Relaxed structures: RuRhCo2Al4

Biaxial strain was applied to RuRhCo2Al4 in the (001) plane. Positive strain is tensile. The atoms and the rest of the lattice relaxed, so that the only stress is the imposed one.

RuRhCo2Al4 (I4/mmm), relaxed in PBEsol:
{"group": "I4/mmm", "cell": {"a": 4.116, "c": 11.559}, "sites": [["Al", "8g", 0, 0.5, 0.1293], ["Co", "4e", 0, 0, 0.25], ["Rh", "2a", 0, 0, 0], ["Ru", "2b", 0, 0, 0.5]]}

RuRhCo2Al4 (I4/mmm), relaxed in HSE06:
{"group": "I4/mmm", "cell": {"a": 4.105, "c": 11.541}, "sites": [["Al", "8g", 0, 0.5, 0.1283], ["Co", "4e", 0, 0, 0.2497], ["Rh", "2a", 0, 0, 0], ["Ru", "2b", 0, 0, 0.5]]}

RuRhCo2Al4 (I4/mmm), -1.5% biaxial strain in the (001) plane, relaxed in r2SCAN:
{"group": "I4/mmm", "cell": {"a": 4.06, "c": 11.691}, "sites": [["Al", "8g", 0, 0.5, 0.1295], ["Co", "4e", 0, 0, 0.25], ["Rh", "2a", 0, 0, 0], ["Ru", "2b", 0, 0, 0.5]]}

RuRhCo2Al4 (I4/mmm), -1.5% biaxial strain in the (001) plane, relaxed in PBEsol:
{"group": "I4/mmm", "cell": {"a": 4.054, "c": 11.686}, "sites": [["Al", "8g", 0, 0.5, 0.1298], ["Co", "4e", 0, 0, 0.2501], ["Rh", "2a", 0, 0, 0], ["Ru", "2b", 0, 0, 0.5]]}

RuRhCo2Al4 (I4/mmm), -1.5% biaxial strain in the (001) plane, relaxed in HSE06:
{"group": "I4/mmm", "cell": {"a": 4.044, "c": 11.643}, "sites": [["Al", "8g", 0, 0.5, 0.1288], ["Co", "4e", 0, 0, 0.2498], ["Rh", "2a", 0, 0, 0], ["Ru", "2b", 0, 0, 0.5]]}

RuRhCo2Al4 (I4/mmm), -0.75% biaxial strain in the (001) plane, relaxed in r2SCAN:
{"group": "I4/mmm", "cell": {"a": 4.091, "c": 11.63}, "sites": [["Al", "8g", 0, 0.5, 0.1293], ["Co", "4e", 0, 0, 0.2499], ["Rh", "2a", 0, 0, 0], ["Ru", "2b", 0, 0, 0.5]]}

RuRhCo2Al4 (I4/mmm), -0.75% biaxial strain in the (001) plane, relaxed in PBEsol:
{"group": "I4/mmm", "cell": {"a": 4.085, "c": 11.62}, "sites": [["Al", "8g", 0, 0.5, 0.1296], ["Co", "4e", 0, 0, 0.25], ["Rh", "2a", 0, 0, 0], ["Ru", "2b", 0, 0, 0.5]]}

RuRhCo2Al4 (I4/mmm), -0.75% biaxial strain in the (001) plane, relaxed in HSE06:
{"group": "I4/mmm", "cell": {"a": 4.075, "c": 11.591}, "sites": [["Al", "8g", 0, 0.5, 0.1286], ["Co", "4e", 0, 0, 0.2498], ["Rh", "2a", 0, 0, 0], ["Ru", "2b", 0, 0, 0.5]]}

RuRhCo2Al4 (I4/mmm), +0.75% biaxial strain in the (001) plane, relaxed in r2SCAN:
{"group": "I4/mmm", "cell": {"a": 4.153, "c": 11.517}, "sites": [["Al", "8g", 0, 0.5, 0.1288], ["Co", "4e", 0, 0, 0.2498], ["Rh", "2a", 0, 0, 0], ["Ru", "2b", 0, 0, 0.5]]}

RuRhCo2Al4 (I4/mmm), +0.75% biaxial strain in the (001) plane, relaxed in PBEsol:
{"group": "I4/mmm", "cell": {"a": 4.146, "c": 11.502}, "sites": [["Al", "8g", 0, 0.5, 0.1291], ["Co", "4e", 0, 0, 0.2499], ["Rh", "2a", 0, 0, 0], ["Ru", "2b", 0, 0, 0.5]]}

RuRhCo2Al4 (I4/mmm), +0.75% biaxial strain in the (001) plane, relaxed in HSE06:
{"group": "I4/mmm", "cell": {"a": 4.136, "c": 11.492}, "sites": [["Al", "8g", 0, 0.5, 0.1281], ["Co", "4e", 0, 0, 0.2496], ["Rh", "2a", 0, 0, 0], ["Ru", "2b", 0, 0, 0.5]]}

RuRhCo2Al4 (I4/mmm), +1.5% biaxial strain in the (001) plane, relaxed in r2SCAN:
{"group": "I4/mmm", "cell": {"a": 4.184, "c": 11.466}, "sites": [["Al", "8g", 0, 0.5, 0.1286], ["Co", "4e", 0, 0, 0.2497], ["Rh", "2a", 0, 0, 0], ["Ru", "2b", 0, 0, 0.5]]}

RuRhCo2Al4 (I4/mmm), +1.5% biaxial strain in the (001) plane, relaxed in PBEsol:
{"group": "I4/mmm", "cell": {"a": 4.177, "c": 11.447}, "sites": [["Al", "8g", 0, 0.5, 0.1288], ["Co", "4e", 0, 0, 0.2499], ["Rh", "2a", 0, 0, 0], ["Ru", "2b", 0, 0, 0.5]]}

RuRhCo2Al4 (I4/mmm), +1.5% biaxial strain in the (001) plane, relaxed in HSE06:
{"group": "I4/mmm", "cell": {"a": 4.167, "c": 11.444}, "sites": [["Al", "8g", 0, 0.5, 0.1278], ["Co", "4e", 0, 0, 0.2496], ["Rh", "2a", 0, 0, 0], ["Ru", "2b", 0, 0, 0.5]]}

RuRhCo2Al4 (I4/mmm), +1.5% biaxial strain in the (001) plane, other dimensions held, relaxed in r2SCAN:
{"group": "I4/mmm", "cell": {"a": 4.184, "c": 11.572}, "sites": [["Al", "8g", 0, 0.5, 0.1285], ["Co", "4e", 0, 0, 0.2498], ["Rh", "2a", 0, 0, 0], ["Ru", "2b", 0, 0, 0.5]]}

RuRhCo2Al4 (I4/mmm), +1.5% biaxial strain in the (001) plane, other dimensions held, relaxed in PBEsol:
{"group": "I4/mmm", "cell": {"a": 4.177, "c": 11.559}, "sites": [["Al", "8g", 0, 0.5, 0.1288], ["Co", "4e", 0, 0, 0.2499], ["Rh", "2a", 0, 0, 0], ["Ru", "2b", 0, 0, 0.5]]}

RuRhCo2Al4 (I4/mmm), +1.5% biaxial strain in the (001) plane, other dimensions held, relaxed in HSE06:
{"group": "I4/mmm", "cell": {"a": 4.167, "c": 11.54}, "sites": [["Al", "8g", 0, 0.5, 0.1278], ["Co", "4e", 0, 0, 0.2497], ["Rh", "2a", 0, 0, 0], ["Ru", "2b", 0, 0, 0.5]]}
